Crystal record: Mg4Cd3Hg3S2Se8 (Pm)

Mg4Cd3Hg3S2Se8 was built from Mg2Cd3SSe4 (R3m; itself made from CdSe by substitution) by replacing 50% of the Cd by Hg in an ordered pattern.

Structure relaxed by r2SCAN in the program VASP. Also run on that structure: the hybrid HSE06 (VASP). Relaxed separately: PBEsol (VASP).

Computing times, on virtual CPUs of a shared Intel Xeon server
Method | k-points | One run
r2SCAN (VASP) | 5×3×1 | 6 min on 2 CPUs
PBEsol (VASP) | 5×3×1 | 4.5 min on 1 CPU
mBJ (VASP) | 5×3×1 | 8.3 min on 1 CPU
TASK (VASP) | 5×3×1 | 14 min on 1 CPU
HSE06 (VASP) | 3×2×1 | 3.1 min on 8 CPUs
M06-SX (VASP) | 3×2×1 | 4 min on 8 CPUs
One run is the wall time to compute the 20-atom cell from scratch, at fixed geometry with those k-points, plus any analysis of its bands, orbitals and charges, which differs between methods.

Spin-orbit coupling is left out of the properties listed below, though the crystal holds Hg. The formation energy's elemental references include the S8 molecule. Optical values are for the mean permittivity over polarisations, from direct transitions, broadened by 0.1 eV or more, and lack excitons, local fields and phonons. They have a k-mesh of their own (8×4×2), which can leave them a few per cent off. For HSE06 they come from the transitions of r2SCAN, all moved by the difference between the direct gaps, which can jump by a few tenths of an eV where that gap changes its k-point or its bands. The onset of absorption is not the band gap. In tests on known crystals, it was typically 23% too low in PBEsol and 8% too low in r2SCAN, but 9% too high with the hybrid HSE06.

The crystal is monoclinic (Pm). Its primitive cell in extended XYZ format, in Å:
20
Lattice="4.2626 0 0 0 -7.363 -0.0061 0 2.4401 -17.3751" pbc="T T T"
Mg 0 -4.915 -17.342
Mg 2.131 -1.242 -17.331
Mg 0 -0.012 -10.585
Mg 2.131 -3.688 -10.595
S 2.131 1.216 -11.19
S 0 -2.465 -11.225
Se 2.131 -6.133 -0.754
Se 0 -2.453 -0.717
Se 0 -4.929 -4.388
Se 2.131 -1.216 -4.381
Se 0 -0.035 -8.012
Se 2.131 -3.664 -8.023
Se 0 -4.903 -14.769
Se 2.131 -1.258 -14.758
Cd 2.131 -6.13 -3.414
Cd 2.131 -1.227 -7.023
Cd 0 -2.459 -13.772
Hg 0 -2.467 -3.397
Hg 0 -4.922 -7.063
Hg 2.131 1.213 -13.764

Property | r2SCAN | HSE06 | PBEsol
Band gap (eV) | 0.88 | 1.38 | 0.41
Formation energy (eV/atom) | −0.891 | n/a | −0.725
Volume per atom (Å³) | 27.27 | n/a | 26.86
Onset of strong absorption (10 per μm), in eV | 2.42 | 2.74 | 2.10

In r2SCAN the gap is direct in this ordered cell; the valence edge is mainly Se p; the conduction edge is mainly Se s and Hg s.

At 0 K, PBEsol finds no imaginary vibration at the zone centre.